LaIr3Rh2 (P6/mmm)

LaIr3Rh2 was derived from LaIr3Ni2 (P6/mmm) by replacing Ni by Rh.

Our DFT code relaxed the cell in r2SCAN, with our DFT code's soft PAW datasets, plane waves to 500 eV, Gaussian smearing of 0.1 eV. A copy was also relaxed with PBEsol (our DFT code).

Computing times, on virtual CPUs of a shared AMD EPYC server
Method | k-points | One run
r2SCAN (our DFT code) | 8×8×9 | 35 s on 1 CPU
PBEsol (our DFT code) | 8×8×9 | 22 s on 1 CPU
MS-PBEl (VASP) | 8×8×9 | not given
r2SCAN+rVV10 (VASP) | 8×8×9 | not given
HSE06 (our DFT code) | 7×7×7 | 39 s on 6 CPUs
PBEsol+DMFT (w2dynamics) | 10×10×10 | not given
One run is the wall time to compute the 6-atom cell from scratch, at fixed geometry with those k-points, plus any analysis of its bands, orbitals and charges, which differs between methods. DMFT's k-points and times are for primitive cells, which can have fewer atoms, and one run covers its bands and all the iterations of its loop.

A machine-learned potential finds that this structure, once disturbed, distorts and gains at least 10 meV per atom. The plasma energy is the unscreened one, from the bands' slopes on the Fermi surface, which was sampled on a fine grid of its own, and not on the k-mesh. It is not the plasmon's energy, which is shifted by transitions between bands. Among metals that have been measured, Drude fits to optical data mostly come within 10% of such values for simple and noble metals. They are up to about 40% lower for transition metals and their compounds, and lower still for strongly correlated ones. The mean over directions is a root mean square. Spin-orbit coupling can matter with Ir: in tests on metals with 5d elements, it lowered the plasma energy by 5% typically and 17% at most. The product ρλ of resistivity and mean free path follows from the Fermi surface alone, which was sampled on a fine grid of its own, and not on the k-mesh. It assumes one mean free path λ for all electrons, and gives neither ρ nor λ by itself. The smaller it is, the less resistivity a thin film's or wire's surfaces add. As a guide to real films it is rough: among metals that have been measured, fits to resistivity against thickness match it for some, and are larger for most, at times tenfold. The mean over directions is a harmonic one. Spin-orbit coupling can matter with Ir: in tests on W and Pt, it raised ρλ by 10 to 25%.

Property | Method and value
Formation energy (eV/atom) | r2SCAN gives −0.382, PBEsol gives −0.294
Volume per atom (Å³) | r2SCAN gives 17.53, PBEsol gives 17.21
Drude plasma energy (mean over directions), in eV | r2SCAN gives 5.22, PBEsol gives 5.15
Resistivity times mean free path, ρλ (mean over directions), in 10⁻¹⁶ Ω m² | r2SCAN gives 7.93, PBEsol gives 7.84

It has no band gap in r2SCAN, and the states at the Fermi level are mainly Ir d and Rh d. It has none in HSE06 either. Dynamical mean-field theory (PBEsol+DMFT in w2dynamics; U = 4.5 eV and J = 0.67 eV on Rh d; no 4f states) describes the paramagnet at 600 K. Such results depend on U and J. The paramagnet is a Fermi liquid. It has a mass enhancement of 1.1 and no large unscreened d moment.

At 0 K, PBEsol finds no imaginary vibration at the zone centre, though the machine-learned potential PET-OMat-S finds a vibration that is very soft or unstable.

The crystal is hexagonal (P6/mmm). Its primitive cell in POSCAR format:
LaIr3Rh2
1.0
5.3046 0 0
-2.6523 4.594 0
0 0 4.3162
Rh La Ir
2 1 3
Direct
0.3333 0.6667 0
0.6667 0.3333 0
0 0 0
0.5 0 0.5
0.5 0.5 0.5
0 0.5 0.5